Relaxed structures: Hf3CN2

The amount of Zr in strained Hf3CN2 was varied, by putting it in place of one Hf atom (next to 6 N) in cells of 24 and 12 atoms. In each cell the atoms and the lattice normal to the strained plane relaxed.

Zr substituting for Hf (next to 6 N) in Hf3CN2 (P-3m1), under +0.8% of biaxial strain in the (0001) plane ({111} on the underlying cubic axes), 8.33% Zr, relaxed in PBE (Quantum ESPRESSO):
{"group": "P-3m1", "cell": {"a": 6.547, "c": 7.893}, "sites": [["C", "1b", 0, 0, 0.5], ["C", "3f", 0, 0.5, 0.5], ["Hf", "2d", "1/3", "2/3", 0.3368], ["Hf", "3e", 0, 0.5, 0], ["Hf", "6i", 0.1663, 0.3326, 0.6641], ["N", "2d", "1/3", "2/3", 0.8394], ["N", "6i", 0.1692, 0.3383, 0.1626], ["Zr", "1a", 0, 0, 0]]}

Zr substituting for Hf (next to 6 N) in Hf3CN2 (P-3m1), under +0.8% of biaxial strain in the (0001) plane ({111} on the underlying cubic axes), 16.7% Zr, relaxed in PBE (Quantum ESPRESSO):
12
Lattice="3.2735 0 0 -1.6368 2.835 0 0 0 15.8047" pbc="T T T"
Zr 0 0 0
N 0 1.89 1.324
Hf 1.637 0.945 2.66
C 0 0 3.966
Hf 0 1.89 5.254
N 1.637 0.945 6.636
Hf 0 0 7.902
N 0 1.89 9.168
Hf 1.637 0.945 10.551
C 0 0 11.838
Hf 0 1.89 13.145
N 1.637 0.945 14.481
